Relaxed structures: SnPbGe4S2Te4

Biaxial strain was applied to SnPbGe4S2Te4 in the (001) plane. Positive strain is tensile. Indices refer to the conventional cell of the ordered crystal (Cm). The atoms and the rest of the lattice relaxed, so that the only stress is the imposed one.

SnPbGe4S2Te4 (Cm), relaxed in HSE06:
{"group": "Cm", "cell": {"a": 22.968, "b": 4.165, "c": 7.222, "beta": 108.3}, "sites": [["Ge", "2a", 0.0024, 0, 0.0068], ["Ge", "2a", 0.0045, 0.5, 0.503], ["Ge", "2a", 0.1697, 0, 0.5059], ["Ge", "2a", 0.1711, 0.5, 0.0033], ["Pb", "2a", 0.3526, 0.5, 0.5196], ["S", "2a", 0.4142, 0, 0.7609], ["S", "2a", 0.4142, 0.5, 0.2315], ["Sn", "2a", 0.3536, 0, 0.0183], ["Te", "2a", 0.0713, 0, 0.7372], ["Te", "2a", 0.0714, 0.5, 0.2387], ["Te", "2a", 0.2369, 0, 0.239], ["Te", "2a", 0.2382, 0.5, 0.7358]]}

SnPbGe4S2Te4 (Cm), -1.5% biaxial strain in the (001) plane, relaxed in HSE06:
{"group": "Cm", "cell": {"a": 22.624, "b": 4.103, "c": 7.303, "beta": 107.52}, "sites": [["Ge", "2a", 0.3291, 0, 0.9938], ["Ge", "2a", 0.3308, 0.5, 0.4922], ["Ge", "2a", 0.4956, 0, 0.4942], ["Ge", "2a", 0.4989, 0.5, 0.9891], ["Pb", "2a", 0.1472, 0, 0.4773], ["S", "2a", 0.0852, 0.5, 0.239], ["S", "2a", 0.0853, 0, 0.7746], ["Sn", "2a", 0.1475, 0.5, 0.9824], ["Te", "2a", 0.2612, 0, 0.267], ["Te", "2a", 0.2624, 0.5, 0.7631], ["Te", "2a", 0.4283, 0.5, 0.265], ["Te", "2a", 0.4283, 0, 0.7624]]}

SnPbGe4S2Te4 (Cm), -1.5% biaxial strain in the (001) plane, relaxed in PBEsol:
{"group": "Cm", "cell": {"a": 21.641, "b": 4.082, "c": 7.281, "beta": 108.21}, "sites": [["Ge", "2a", 0.0003, 0.5, 0.497], ["Ge", "2a", 0.0028, 0, 0.991], ["Ge", "2a", 0.3326, 0, 0.9948], ["Ge", "2a", 0.3336, 0.5, 0.4942], ["Pb", "2a", 0.1482, 0, 0.4773], ["S", "2a", 0.0796, 0.5, 0.2346], ["S", "2a", 0.082, 0, 0.7731], ["Sn", "2a", 0.1506, 0.5, 0.985], ["Te", "2a", 0.2581, 0, 0.2638], ["Te", "2a", 0.2591, 0.5, 0.7627], ["Te", "2a", 0.4261, 0, 0.7604], ["Te", "2a", 0.4269, 0.5, 0.266]]}

SnPbGe4S2Te4 (Cm), -1.5% biaxial strain in the (001) plane, relaxed in r2SCAN:
{"group": "Cm", "cell": {"a": 22.859, "b": 4.107, "c": 7.321, "beta": 107.2}, "sites": [["Ge", "2a", 0.3284, 0, 0.9921], ["Ge", "2a", 0.3302, 0.5, 0.4906], ["Ge", "2a", 0.4949, 0, 0.4926], ["Ge", "2a", 0.498, 0.5, 0.988], ["Pb", "2a", 0.1468, 0, 0.4775], ["S", "2a", 0.0862, 0.5, 0.2402], ["S", "2a", 0.0864, 0, 0.7771], ["Sn", "2a", 0.1474, 0.5, 0.9825], ["Te", "2a", 0.2615, 0, 0.2677], ["Te", "2a", 0.2628, 0.5, 0.7633], ["Te", "2a", 0.4287, 0.5, 0.2655], ["Te", "2a", 0.4288, 0, 0.7631]]}

SnPbGe4S2Te4 (Cm), +1.5% biaxial strain in the (001) plane, relaxed in HSE06:
{"group": "Cm", "cell": {"a": 23.054, "b": 4.228, "c": 7.155, "beta": 107.0}, "sites": [["Ge", "2a", 0.0034, 0, 0.0015], ["Ge", "2a", 0.0048, 0.5, 0.5073], ["Ge", "2a", 0.1705, 0, 0.8352], ["Ge", "2a", 0.1712, 0.5, 0.3398], ["Pb", "2a", 0.3524, 0.5, 0.188], ["S", "2a", 0.4133, 0, 0.0673], ["S", "2a", 0.4139, 0.5, 0.5939], ["Sn", "2a", 0.3547, 0, 0.6913], ["Te", "2a", 0.0709, 0, 0.4036], ["Te", "2a", 0.071, 0.5, 0.9024], ["Te", "2a", 0.2363, 0, 0.2324], ["Te", "2a", 0.2377, 0.5, 0.7372]]}

SnPbGe4S2Te4 (Cm), +1.5% biaxial strain in the (001) plane, relaxed in PBEsol:
{"group": "Cm", "cell": {"a": 22.078, "b": 4.206, "c": 7.126, "beta": 107.89}, "sites": [["Ge", "2a", 0.0008, 0.5, 0.5046], ["Ge", "2a", 0.1681, 0, 0.8321], ["Ge", "2a", 0.1681, 0.5, 0.3364], ["Ge", "2a", 0.4994, 0.5, 0.9959], ["Pb", "2a", 0.3514, 0.5, 0.1865], ["S", "2a", 0.4174, 0.5, 0.5985], ["S", "2a", 0.4179, 0, 0.0711], ["Sn", "2a", 0.3521, 0, 0.6883], ["Te", "2a", 0.072, 0, 0.4057], ["Te", "2a", 0.0729, 0.5, 0.9047], ["Te", "2a", 0.239, 0, 0.2365], ["Te", "2a", 0.2408, 0.5, 0.7397]]}

SnPbGe4S2Te4 (Cm), +1.5% biaxial strain in the (001) plane, relaxed in r2SCAN:
{"group": "Cm", "cell": {"a": 23.293, "b": 4.233, "c": 7.168, "beta": 106.83}, "sites": [["Ge", "2a", 0.0042, 0, 0.0027], ["Ge", "2a", 0.0055, 0.5, 0.508], ["Ge", "2a", 0.1709, 0, 0.8356], ["Ge", "2a", 0.1721, 0.5, 0.3412], ["Pb", "2a", 0.3528, 0.5, 0.1887], ["S", "2a", 0.4124, 0, 0.0658], ["S", "2a", 0.4129, 0.5, 0.5934], ["Sn", "2a", 0.3548, 0, 0.6914], ["Te", "2a", 0.0705, 0, 0.4029], ["Te", "2a", 0.0705, 0.5, 0.9018], ["Te", "2a", 0.236, 0, 0.2314], ["Te", "2a", 0.2374, 0.5, 0.7371]]}

SnPbGe4S2Te4 (Cm), +3% biaxial strain in the (001) plane, relaxed in HSE06:
{"group": "Cm", "cell": {"a": 23.157, "b": 4.29, "c": 7.094, "beta": 105.72}, "sites": [["Ge", "2a", 0.0042, 0, 0.0041], ["Ge", "2a", 0.0054, 0.5, 0.509], ["Ge", "2a", 0.1709, 0, 0.8357], ["Ge", "2a", 0.1717, 0.5, 0.3411], ["Pb", "2a", 0.3526, 0.5, 0.1908], ["S", "2a", 0.4124, 0, 0.0668], ["S", "2a", 0.4134, 0.5, 0.592], ["Sn", "2a", 0.3554, 0, 0.6932], ["Te", "2a", 0.0706, 0.5, 0.9012], ["Te", "2a", 0.0706, 0, 0.402], ["Te", "2a", 0.2356, 0, 0.2294], ["Te", "2a", 0.2371, 0.5, 0.7347]]}

SnPbGe4S2Te4 (Cm), +3% biaxial strain in the (001) plane, relaxed in PBEsol:
{"group": "Cm", "cell": {"a": 22.159, "b": 4.268, "c": 7.059, "beta": 106.55}, "sites": [["Ge", "2a", 0.0002, 0, 0.998], ["Ge", "2a", 0.0015, 0.5, 0.5062], ["Ge", "2a", 0.1686, 0.5, 0.3376], ["Ge", "2a", 0.1687, 0, 0.8326], ["Pb", "2a", 0.3514, 0.5, 0.1891], ["S", "2a", 0.4168, 0, 0.0711], ["S", "2a", 0.417, 0.5, 0.5968], ["Sn", "2a", 0.3532, 0, 0.6909], ["Te", "2a", 0.0716, 0, 0.4039], ["Te", "2a", 0.0725, 0.5, 0.9033], ["Te", "2a", 0.2382, 0, 0.2334], ["Te", "2a", 0.2403, 0.5, 0.7371]]}

SnPbGe4S2Te4 (Cm), +3% biaxial strain in the (001) plane, relaxed in r2SCAN:
{"group": "Cm", "cell": {"a": 23.385, "b": 4.295, "c": 7.103, "beta": 105.49}, "sites": [["Ge", "2a", 0.005, 0, 0.0051], ["Ge", "2a", 0.006, 0.5, 0.5095], ["Ge", "2a", 0.1714, 0, 0.8363], ["Ge", "2a", 0.1725, 0.5, 0.3426], ["Pb", "2a", 0.3529, 0.5, 0.1914], ["S", "2a", 0.4115, 0, 0.0657], ["S", "2a", 0.4125, 0.5, 0.5916], ["Sn", "2a", 0.3557, 0, 0.6934], ["Te", "2a", 0.0701, 0.5, 0.9003], ["Te", "2a", 0.0702, 0, 0.4012], ["Te", "2a", 0.2354, 0, 0.2286], ["Te", "2a", 0.2368, 0.5, 0.7343]]}

SnPbGe4S2Te4 (Cm), +3% biaxial strain in the (001) plane, other dimensions held, relaxed in HSE06:
{"group": "Cm", "cell": {"a": 23.409, "b": 4.29, "c": 7.245, "beta": 107.0}, "sites": [["Ge", "2a", 0.0045, 0, 0.0019], ["Ge", "2a", 0.0062, 0.5, 0.5086], ["Ge", "2a", 0.1712, 0, 0.8361], ["Ge", "2a", 0.1725, 0.5, 0.3414], ["Pb", "2a", 0.3534, 0.5, 0.1886], ["S", "2a", 0.4117, 0, 0.0655], ["S", "2a", 0.4123, 0.5, 0.5927], ["Sn", "2a", 0.3554, 0, 0.6923], ["Te", "2a", 0.0703, 0.5, 0.9017], ["Te", "2a", 0.0704, 0, 0.4027], ["Te", "2a", 0.2355, 0, 0.2314], ["Te", "2a", 0.2365, 0.5, 0.7371]]}

SnPbGe4S2Te4 (Cm), +3% biaxial strain in the (001) plane, other dimensions held, relaxed in PBEsol:
{"group": "Cm", "cell": {"a": 22.423, "b": 4.268, "c": 7.219, "beta": 107.91}, "sites": [["Ge", "2a", 0.0005, 0, 0.9958], ["Ge", "2a", 0.0026, 0.5, 0.5056], ["Ge", "2a", 0.169, 0, 0.8327], ["Ge", "2a", 0.1696, 0.5, 0.3376], ["Pb", "2a", 0.3524, 0.5, 0.1875], ["S", "2a", 0.4158, 0.5, 0.598], ["S", "2a", 0.4161, 0, 0.0698], ["Sn", "2a", 0.3532, 0, 0.69], ["Te", "2a", 0.0714, 0, 0.4047], ["Te", "2a", 0.072, 0.5, 0.9039], ["Te", "2a", 0.238, 0, 0.235], ["Te", "2a", 0.2395, 0.5, 0.7394]]}

SnPbGe4S2Te4 (Cm), +3% biaxial strain in the (001) plane, other dimensions held, relaxed in r2SCAN:
{"group": "Cm", "cell": {"a": 23.669, "b": 4.295, "c": 7.26, "beta": 106.9}, "sites": [["Ge", "2a", 0.0054, 0, 0.0035], ["Ge", "2a", 0.0066, 0.5, 0.5084], ["Ge", "2a", 0.1718, 0, 0.8369], ["Ge", "2a", 0.1733, 0.5, 0.3425], ["Pb", "2a", 0.3537, 0.5, 0.1892], ["S", "2a", 0.411, 0, 0.0647], ["S", "2a", 0.4114, 0.5, 0.5919], ["Sn", "2a", 0.3557, 0, 0.6923], ["Te", "2a", 0.0697, 0.5, 0.9008], ["Te", "2a", 0.0698, 0, 0.402], ["Te", "2a", 0.2353, 0, 0.2309], ["Te", "2a", 0.2362, 0.5, 0.7369]]}
